Hexagonal TaNbVN3 from first principles

This crystal was derived from TaNbVN3 (P3m1; itself made from NbN by substitution) by rearranging the V and Nb atoms into a pattern of space group P-6m2.

Method
The geometry is from PBE (VASP, 520 eV cutoff) under symmetry constraints. Values from the machine-learned potential PET-OMat-S follow a separate relaxation.

Computing times, on virtual CPUs of a shared server
Method | k-points | One run
PBE (VASP) | 14×14×2 | 2.7 min on 2 CPUs
r2SCAN (VASP) | 14×14×2 | 5 min on 4 CPUs
PET-OMat-S | n/a | under 1 s on 1 CPU
One run is the wall time to compute the 12-atom cell from scratch, at fixed geometry with those k-points, plus any analysis of its bands, orbitals and charges, which differs between methods.

The density of states is a broadened average over interpolated bands, and can be 20% or more from the value at the Fermi level itself.

Structure
data_TaNbVN3
_symmetry_space_group_name_H-M 'P-6m2'
_symmetry_Int_Tables_number 187
_cell_length_a 2.901
_cell_length_b 2.901
_cell_length_c 16.862
_cell_angle_alpha 90
_cell_angle_beta 90
_cell_angle_gamma 120
loop_
_atom_site_label
_atom_site_fract_x
_atom_site_fract_y
_atom_site_fract_z
N1 0.6667 0.3333 0.2411
N2 0.6667 0.3333 0.0861
N3 0.6667 0.3333 0.4141
V1 0 0 0.164
Nb1 0 0 0.3272
Ta1 0 0 0
Ta2 0 0 0.5

Stability
At 0 K, PET-OMat-S finds no imaginary vibration in a supercell of 48 atoms.

Properties
Property | PBE | PET-OMat-S
Formation energy (eV/atom) | −1.122 | −1.140
Volume per atom (Å³) | 10.24 | 10.28
Bulk modulus (GPa) | n/a | 320
Density of states within 0.4 eV of E_F (states/eV per atom) | 0.15 | n/a

It has no band gap in PBE, and the states at the Fermi level are mainly V d, Nb d and Ta d.